Computed properties of BaSrPt (F-43m)

The starting structure is a calculated one from the Open Quantum Materials Database.

Structure relaxed by r2SCAN in our DFT code. Relaxed separately: PBEsol (our DFT code) and the machine-learned potential SevenNet-l3i5+D3(BJ).

Computing times, on virtual CPUs of a shared AMD EPYC server
Method | k-points | One run
r2SCAN (our DFT code) | 6×6×6 | 29 s on 1 CPU
r2SCAN (VASP) | 6×6×6 | not given
PBEsol (our DFT code) | 6×6×6 | 19 s on 1 CPU
HLE17 (VASP) | 6×6×6 | not given
r2SCAN+SOC (our DFT code) | 6×6×6 | 43 s on 1 CPU
HSE06 (VASP) | 3×3×3 | not given
sX-LDA (VASP) | 3×3×3 | not given
SevenNet-l3i5+D3(BJ) | n/a | under 1 s on 1 CPU
One run is the wall time to compute the 3-atom cell from scratch, at fixed geometry with those k-points, plus any analysis of its bands, orbitals and charges, which differs between methods. Semilocal runs correct the energies, forces and stresses of HSE06 (VASP) and sX-LDA (VASP) for a coarse k-mesh, and a single run's time leaves them out.

data_BaSrPt
_symmetry_space_group_name_H-M 'F-43m'
_symmetry_Int_Tables_number 216
_cell_length_a 7.547
_cell_length_b 7.547
_cell_length_c 7.547
_cell_angle_alpha 90
_cell_angle_beta 90
_cell_angle_gamma 90
loop_
_atom_site_label
_atom_site_fract_x
_atom_site_fract_y
_atom_site_fract_z
Sr1 0 0 0.5
Ba1 0 0 0
Pt1 0.25 0.25 0.25

At 0 K, PBEsol finds no imaginary vibration at the zone centre.

Property | r2SCAN | PBEsol | SevenNet-l3i5+D3(BJ)
Formation energy (eV/atom) | −0.675 | −0.567 | −0.601
Volume per atom (Å³) | 35.83 | 34.27 | 35.21
Bulk modulus (GPa) | n/a | 32 | 32
Shear modulus (GPa) | n/a | 9 | 10
Highest TO phonon at Γ (cm⁻¹) | n/a | 114 | 116

It has no band gap in r2SCAN. It has none in sX-LDA either. The hybrid HSE06 in our DFT code has no result, as its electronic state failed the program's own checks.